Relaxed structures: SnS2

Biaxial strain was applied to SnS2 in the (0001) plane. Positive strain is tensile. The atoms and the rest of the lattice relaxed, so that the only stress is the imposed one.

SnS2 (P-3m1), -1.5% biaxial strain in the (0001) plane, relaxed in r2SCAN+D3(BJ) (VASP):
{"group": "P-3m1", "cell": {"a": 3.603, "c": 6.01}, "sites": [["S", "2d", "1/3", "2/3", 0.2464], ["Sn", "1a", 0, 0, 0]]}

SnS2 (P-3m1), -1.5% biaxial strain in the (0001) plane, relaxed in rev-vdW-DF2 (VASP):
{"group": "P-3m1", "cell": {"a": 3.632, "c": 5.944}, "sites": [["S", "2d", "1/3", "2/3", 0.2527], ["Sn", "1a", 0, 0, 0]]}

SnS2 (P-3m1), -1.5% biaxial strain in the (0001) plane, relaxed in LDA (Quantum ESPRESSO):
{"group": "P-3m1", "cell": {"a": 3.579, "c": 5.777}, "sites": [["S", "2d", "1/3", "2/3", 0.2574], ["Sn", "1a", 0, 0, 0]]}

SnS2 (P-3m1), -1.5% biaxial strain in the (0001) plane, relaxed in r2SCAN+rVV10 (VASP):
{"group": "P-3m1", "cell": {"a": 3.606, "c": 6.024}, "sites": [["S", "2d", "1/3", "2/3", 0.2464], ["Sn", "1a", 0, 0, 0]]}

SnS2 (P-3m1), -3% biaxial strain in the (0001) plane, relaxed in r2SCAN+D3(BJ) (VASP):
{"group": "P-3m1", "cell": {"a": 3.549, "c": 6.069}, "sites": [["S", "2d", "1/3", "2/3", 0.2471], ["Sn", "1a", 0, 0, 0]]}

SnS2 (P-3m1), -3% biaxial strain in the (0001) plane, relaxed in rev-vdW-DF2 (VASP):
{"group": "P-3m1", "cell": {"a": 3.577, "c": 6.017}, "sites": [["S", "2d", "1/3", "2/3", 0.2527], ["Sn", "1a", 0, 0, 0]]}

SnS2 (P-3m1), -3% biaxial strain in the (0001) plane, relaxed in LDA (Quantum ESPRESSO):
{"group": "P-3m1", "cell": {"a": 3.524, "c": 5.858}, "sites": [["S", "2d", "1/3", "2/3", 0.2572], ["Sn", "1a", 0, 0, 0]]}

SnS2 (P-3m1), -4.5% biaxial strain in the (0001) plane, relaxed in r2SCAN+D3(BJ) (VASP):
{"group": "P-3m1", "cell": {"a": 3.494, "c": 6.122}, "sites": [["S", "2d", "1/3", "2/3", 0.248], ["Sn", "1a", 0, 0, 0]]}

SnS2 (P-3m1), -4.5% biaxial strain in the (0001) plane, relaxed in rev-vdW-DF2 (VASP):
{"group": "P-3m1", "cell": {"a": 3.521, "c": 6.08}, "sites": [["S", "2d", "1/3", "2/3", 0.2532], ["Sn", "1a", 0, 0, 0]]}

SnS2 (P-3m1), -4.5% biaxial strain in the (0001) plane, relaxed in LDA (Quantum ESPRESSO):
{"group": "P-3m1", "cell": {"a": 3.47, "c": 5.931}, "sites": [["S", "2d", "1/3", "2/3", 0.2573], ["Sn", "1a", 0, 0, 0]]}

SnS2 (P-3m1), -4.5% biaxial strain in the (0001) plane, other dimensions held, relaxed in r2SCAN+D3(BJ) (VASP):
{"group": "P-3m1", "cell": {"a": 3.494, "c": 5.945}, "sites": [["S", "2d", "1/3", "2/3", 0.2546], ["Sn", "1a", 0, 0, 0]]}

SnS2 (P-3m1), -4.5% biaxial strain in the (0001) plane, other dimensions held, relaxed in rev-vdW-DF2 (VASP):
{"group": "P-3m1", "cell": {"a": 3.521, "c": 5.862}, "sites": [["S", "2d", "1/3", "2/3", 0.2615], ["Sn", "1a", 0, 0, 0]]}

SnS2 (P-3m1), -4.5% biaxial strain in the (0001) plane, other dimensions held, relaxed in LDA (Quantum ESPRESSO):
{"group": "P-3m1", "cell": {"a": 3.47, "c": 5.687}, "sites": [["S", "2d", "1/3", "2/3", 0.2672], ["Sn", "1a", 0, 0, 0]]}
